Relaxed structures: ScRu2RhGa4

In ScRu2RhGa4, one Ga atom in 16 (next to 6 Ga, 3 Rh, 4 Ru and 1 Sc) was replaced by Al, Si or Ge. All runs used one cell of 32 atoms, in which the atoms and the lattice relaxed.

ScRu2RhGa4 (R-3m), relaxed in r2SCAN:
{"group": "R-3m", "cell": {"a": 4.297, "c": 21.729}, "sites": [["Ga", "6c", 0, 0, 0.1309], ["Ga", "6c", 0, 0, 0.3833], ["Rh", "3b", 0, 0, 0.5], ["Ru", "6c", 0, 0, 0.251], ["Sc", "3a", 0, 0, 0]]}

ScRu2RhGa4 (R-3m), relaxed in PBEsol:
{"group": "R-3m", "cell": {"a": 4.283, "c": 21.575}, "sites": [["Ga", "6c", 0, 0, 0.1305], ["Ga", "6c", 0, 0, 0.3824], ["Rh", "3b", 0, 0, 0.5], ["Ru", "6c", 0, 0, 0.2511], ["Sc", "3a", 0, 0, 0]]}

ScRu2RhGa4 (R-3m), relaxed in r2SCAN+D3(BJ)-ATM:
{"group": "R-3m", "cell": {"a": 4.287, "c": 21.637}, "sites": [["Ga", "6c", 0, 0, 0.1308], ["Ga", "6c", 0, 0, 0.383], ["Rh", "3b", 0, 0, 0.5], ["Ru", "6c", 0, 0, 0.2511], ["Sc", "3a", 0, 0, 0]]}

Al substituting for Ga (next to 6 Ga, 3 Rh, 4 Ru and 1 Sc) in ScRu2RhGa4 (R-3m), 1 in 16, relaxed in r2SCAN:
{"group": "R3m", "cell": {"a": 8.586, "c": 21.764}, "sites": [["Al", "3a", 0, 0, 0.8693], ["Ga", "3a", 0, 0, 0.1318], ["Ga", "3a", 0, 0, 0.3867], ["Ga", "3a", 0, 0, 0.6196], ["Ga", "9b", 0.0004, 0.5002, 0.8689], ["Ga", "9b", 0.0034, 0.5017, 0.3823], ["Ga", "9b", 0.0056, 0.5028, 0.6152], ["Ga", "9b", 0.1674, 0.3347, 0.4642], ["Rh", "3a", 0, 0, 0.5018], ["Rh", "9b", 0.0014, 0.5007, 0.4994], ["Ru", "3a", 0, 0, 0.2512], ["Ru", "3a", 0, 0, 0.749], ["Ru", "9b", 0.0018, 0.5009, 0.7491], ["Ru", "9b", 0.0023, 0.5012, 0.2506], ["Sc", "3a", 0, 0, 0.0026], ["Sc", "9b", 0.0076, 0.5038, 0.9995]]}

Al substituting for Ga (next to 6 Ga, 3 Rh, 4 Ru and 1 Sc) in ScRu2RhGa4 (R-3m), 1 in 16, relaxed in PBEsol:
{"group": "R3m", "cell": {"a": 8.561, "c": 21.588}, "sites": [["Al", "3a", 0, 0, 0.1304], ["Ga", "3a", 0, 0, 0.3801], ["Ga", "3a", 0, 0, 0.615], ["Ga", "3a", 0, 0, 0.8684], ["Ga", "9b", 0.0012, 0.5006, 0.8694], ["Ga", "9b", 0.1669, 0.3337, 0.4641], ["Ga", "9b", 0.1682, 0.3364, 0.9518], ["Ga", "9b", 0.1692, 0.3384, 0.7169], ["Rh", "3a", 0, 0, 0.4986], ["Rh", "9b", 0.1672, 0.3344, 0.8338], ["Ru", "3a", 0, 0, 0.2511], ["Ru", "3a", 0, 0, 0.7483], ["Ru", "9b", 0.1675, 0.335, 0.5846], ["Ru", "9b", 0.1678, 0.3357, 0.0825], ["Sc", "3a", 0, 0, 0.9974], ["Sc", "9b", 0.1698, 0.3397, 0.3338]]}

Si substituting for Ga (next to 6 Ga, 3 Rh, 4 Ru and 1 Sc) in ScRu2RhGa4 (R-3m), 1 in 16, relaxed in r2SCAN:
{"group": "R3m", "cell": {"a": 8.502, "c": 22.343}, "sites": [["Ga", "3a", 0, 0, 0.1299], ["Ga", "3a", 0, 0, 0.3742], ["Ga", "3a", 0, 0, 0.6013], ["Ga", "9b", 0.0005, 0.5003, 0.1293], ["Ga", "9b", 0.1669, 0.3338, 0.2032], ["Ga", "9b", 0.1692, 0.3384, 0.7238], ["Ga", "9b", 0.1705, 0.3409, 0.9527], ["Rh", "3a", 0, 0, 0.4925], ["Rh", "9b", 0.0021, 0.5011, 0.5032], ["Ru", "3a", 0, 0, 0.2494], ["Ru", "3a", 0, 0, 0.7582], ["Ru", "9b", 0.1685, 0.3371, 0.0837], ["Ru", "9b", 0.1733, 0.3466, 0.5799], ["Sc", "3a", 0, 0, 0.9979], ["Sc", "9b", 0.1795, 0.3589, 0.3334], ["Si", "3a", 0, 0, 0.8689]]}

Si substituting for Ga (next to 6 Ga, 3 Rh, 4 Ru and 1 Sc) in ScRu2RhGa4 (R-3m), 1 in 16, relaxed in PBEsol:
{"group": "R3m", "cell": {"a": 8.533, "c": 21.705}, "sites": [["Ga", "3a", 0, 0, 0.3898], ["Ga", "3a", 0, 0, 0.6226], ["Ga", "3a", 0, 0, 0.8708], ["Ga", "9b", 0.0043, 0.5021, 0.6149], ["Ga", "9b", 0.0064, 0.5032, 0.3801], ["Ga", "9b", 0.1668, 0.3336, 0.4635], ["Ga", "9b", 0.1674, 0.3348, 0.2035], ["Rh", "3a", 0, 0, 0.5035], ["Rh", "9b", 0.1693, 0.3385, 0.8313], ["Ru", "3a", 0, 0, 0.2459], ["Ru", "3a", 0, 0, 0.7507], ["Ru", "9b", 0.0023, 0.5011, 0.2503], ["Ru", "9b", 0.011, 0.5055, 0.7504], ["Sc", "3a", 0, 0, 0.0033], ["Sc", "9b", 0.0131, 0.5065, 0.9996], ["Si", "3a", 0, 0, 0.1324]]}

Ge substituting for Ga (next to 6 Ga, 3 Rh, 4 Ru and 1 Sc) in ScRu2RhGa4 (R-3m), 1 in 16, relaxed in r2SCAN:
{"group": "R3m", "cell": {"a": 8.561, "c": 22.031}, "sites": [["Ga", "3a", 0, 0, 0.3941], ["Ga", "3a", 0, 0, 0.6237], ["Ga", "3a", 0, 0, 0.8698], ["Ga", "9b", 0.0001, 0.5001, 0.1306], ["Ga", "9b", 0.0036, 0.5018, 0.6125], ["Ga", "9b", 0.0069, 0.5034, 0.3804], ["Ga", "9b", 0.1677, 0.3354, 0.2038], ["Ge", "3a", 0, 0, 0.1302], ["Rh", "3a", 0, 0, 0.5057], ["Rh", "9b", 0.0016, 0.5008, 0.4978], ["Ru", "3a", 0, 0, 0.2444], ["Ru", "3a", 0, 0, 0.7492], ["Ru", "9b", 0.0019, 0.5009, 0.2507], ["Ru", "9b", 0.0069, 0.5035, 0.7513], ["Sc", "3a", 0, 0, 0.0014], ["Sc", "9b", 0.018, 0.509, 0]]}

Ge substituting for Ga (next to 6 Ga, 3 Rh, 4 Ru and 1 Sc) in ScRu2RhGa4 (R-3m), 1 in 16, relaxed in PBEsol:
{"group": "R3m", "cell": {"a": 8.558, "c": 21.668}, "sites": [["Ga", "3a", 0, 0, 0.1299], ["Ga", "3a", 0, 0, 0.3789], ["Ga", "3a", 0, 0, 0.613], ["Ga", "9b", 0.0001, 0.5001, 0.8696], ["Ga", "9b", 0.0028, 0.5014, 0.1297], ["Ga", "9b", 0.168, 0.336, 0.7174], ["Ga", "9b", 0.1692, 0.3384, 0.9528], ["Ge", "3a", 0, 0, 0.8692], ["Rh", "3a", 0, 0, 0.4978], ["Rh", "9b", 0.0004, 0.5002, 0.5011], ["Ru", "3a", 0, 0, 0.2507], ["Ru", "3a", 0, 0, 0.7525], ["Ru", "9b", 0.1672, 0.3345, 0.0825], ["Ru", "9b", 0.1694, 0.3388, 0.5834], ["Sc", "3a", 0, 0, 0.9982], ["Sc", "9b", 0.1711, 0.3422, 0.3335]]}

Ge substituting for Ga (next to 6 Ga, 3 Rh, 4 Ru and 1 Sc) in ScRu2RhGa4 (R-3m), 1 in 16, relaxed in r2SCAN+D3(BJ)-ATM:
{"group": "R3m", "cell": {"a": 8.561, "c": 21.765}, "sites": [["Ga", "3a", 0, 0, 0.3893], ["Ga", "3a", 0, 0, 0.6217], ["Ga", "3a", 0, 0, 0.8701], ["Ga", "9b", 0.0035, 0.5017, 0.6148], ["Ga", "9b", 0.0061, 0.5031, 0.3807], ["Ga", "9b", 0.1667, 0.3334, 0.4639], ["Ga", "9b", 0.168, 0.336, 0.2035], ["Ge", "3a", 0, 0, 0.1311], ["Rh", "3a", 0, 0, 0.5032], ["Rh", "9b", 0.0001, 0.5, 0.4986], ["Ru", "3a", 0, 0, 0.247], ["Ru", "3a", 0, 0, 0.7494], ["Ru", "9b", 0.0014, 0.5007, 0.2508], ["Ru", "9b", 0.0061, 0.503, 0.7501], ["Sc", "3a", 0, 0, 0.002], ["Sc", "9b", 0.0116, 0.5058, 0.9998]]}
